Relaxed structures: LaAlO3

In LaAlO3, a fraction x of the Al atoms was replaced by In. Every composition used one cell of 10 atoms with 2 of these sites, and the atoms and the lattice relaxed.

LaAlO3 (R-3c), relaxed in SCAN+rVV10 (VASP):
{"group": "R-3c", "cell": {"a": 5.349, "c": 13.065}, "sites": [["Al", "6b", 0, 0, 0], ["La", "6a", 0, 0, 0.25], ["O", "18e", 0, 0.4686, 0.25]]}

La2AlInO6 (R-3), relaxed in LDA (Quantum ESPRESSO):
{"group": "R-3", "cell": {"a": 5.59, "c": 13.285}, "sites": [["Al", "3b", 0, 0, 0.5], ["In", "3a", 0, 0, 0], ["La", "6c", 0, 0, 0.2532], ["O", "18f", 0.0235, 0.4349, 0.2476]]}

La2AlInO6 (R-3), relaxed in SCAN+rVV10 (VASP):
{"group": "R-3", "cell": {"a": 5.628, "c": 13.483}, "sites": [["Al", "3b", 0, 0, 0.5], ["In", "3a", 0, 0, 0], ["La", "6c", 0, 0, 0.2527], ["O", "18f", 0.0235, 0.4344, 0.247]]}

La2AlInO6 (R-3), relaxed in r2SCAN+D4 (our DFT code):
{"group": "R-3", "cell": {"a": 5.635, "c": 13.483}, "sites": [["Al", "3b", 0, 0, 0.5], ["In", "3a", 0, 0, 0], ["La", "6c", 0, 0, 0.2529], ["O", "18f", 0.0232, 0.4356, 0.2471]]}

LaInO3 (R-3c), unstable to distortion according to a learned potential, relaxed in SCAN+rVV10 (VASP):
{"group": "R-3c", "cell": {"a": 5.876, "c": 13.993}, "sites": [["In", "6b", 0, 0, 0], ["La", "6a", 0, 0, 0.25], ["O", "18e", 0, 0.3966, 0.25]]}

LaInO3 (R-3c), unstable to distortion according to a learned potential, relaxed in r2SCAN+D4 (our DFT code):
{"group": "R-3c", "cell": {"a": 5.88, "c": 14.006}, "sites": [["In", "6b", 0, 0, 0], ["La", "6a", 0, 0, 0.25], ["O", "18e", 0, 0.3978, 0.25]]}
